Relaxed structures: YCuO2

In YCuO2, one Y atom in 7 was replaced by Lu, Ta or Pb. All runs used one cell of 28 atoms, in which the atoms and the lattice relaxed.

Lu substituting for Y in YCuO2 (R-3m), 1 in 7, relaxed in r2SCAN (VASP):
{"group": "R-3", "cell": {"a": 9.304, "c": 17.074}, "sites": [["Cu", "3b", 0, 0, 0.5], ["Cu", "18f", 0.047, 0.2357, 0.1667], ["Lu", "3a", 0, 0, 0], ["O", "6c", 0, 0, 0.3936], ["O", "18f", 0.0465, 0.2339, 0.0602], ["O", "18f", 0.048, 0.2382, 0.2732], ["Y", "18f", 0.0486, 0.2392, 0.6665]]}

Lu substituting for Y in YCuO2 (R-3m), 1 in 7, relaxed in PBEsol (VASP):
{"group": "R-3", "cell": {"a": 9.256, "c": 16.947}, "sites": [["Cu", "3b", 0, 0, 0.5], ["Cu", "18f", 0.0471, 0.8112, 0.1667], ["Lu", "3a", 0, 0, 0], ["O", "6c", 0, 0, 0.3935], ["O", "18f", 0.0466, 0.8125, 0.0601], ["O", "18f", 0.0481, 0.8098, 0.2733], ["Y", "18f", 0.0485, 0.8094, 0.6665]]}

Ta substituting for Y in YCuO2 (R-3m), 1 in 7, spin-polarized, relaxed in r2SCAN (VASP):
{"group": "R-3", "cell": {"a": 9.261, "c": 16.94}, "sites": [["Cu", "3b", 0, 0, 0.5], ["Cu", "18f", 0.0398, 0.2214, 0.1662], ["O", "6c", 0, 0, 0.3928], ["O", "18f", 0.0451, 0.2186, 0.058], ["O", "18f", 0.0487, 0.2397, 0.2738], ["Ta", "3a", 0, 0, 0], ["Y", "18f", 0.049, 0.2402, 0.6683]]}

Ta substituting for Y in YCuO2 (R-3m), 1 in 7, spin-polarized, relaxed in PBEsol (VASP) (doubtful):
{"group": "R-3", "cell": {"a": 9.191, "c": 16.864}, "sites": [["Cu", "3b", 0, 0, 0.5], ["Cu", "18f", 0.0379, 0.8156, 0.1672], ["O", "6c", 0, 0, 0.3924], ["O", "18f", 0.0444, 0.83, 0.0591], ["O", "18f", 0.0494, 0.8085, 0.2748], ["Ta", "3a", 0, 0, 0], ["Y", "18f", 0.0495, 0.809, 0.6688]]}

Pb substituting for Y in YCuO2 (R-3m), 1 in 7, spin-polarized, relaxed in r2SCAN (VASP):
{"group": "R-3", "cell": {"a": 9.403, "c": 17.165}, "sites": [["Cu", "3b", 0, 0, 0.5], ["Cu", "18f", 0.0499, 0.2471, 0.1681], ["O", "6c", 0, 0, 0.3937], ["O", "18f", 0.0462, 0.2371, 0.2736], ["O", "18f", 0.051, 0.2547, 0.0633], ["Pb", "3a", 0, 0, 0], ["Y", "18f", 0.0461, 0.2364, 0.6663]]}

Pb substituting for Y in YCuO2 (R-3m), 1 in 7, spin-polarized, relaxed in PBEsol (VASP):
{"group": "R-3", "cell": {"a": 9.357, "c": 17.044}, "sites": [["Cu", "3b", 0, 0, 0.5], ["Cu", "18f", 0.0509, 0.8018, 0.1682], ["O", "6c", 0, 0, 0.3935], ["O", "18f", 0.0462, 0.809, 0.2738], ["O", "18f", 0.051, 0.7961, 0.0632], ["Pb", "3a", 0, 0, 0], ["Y", "18f", 0.0461, 0.8097, 0.6663]]}
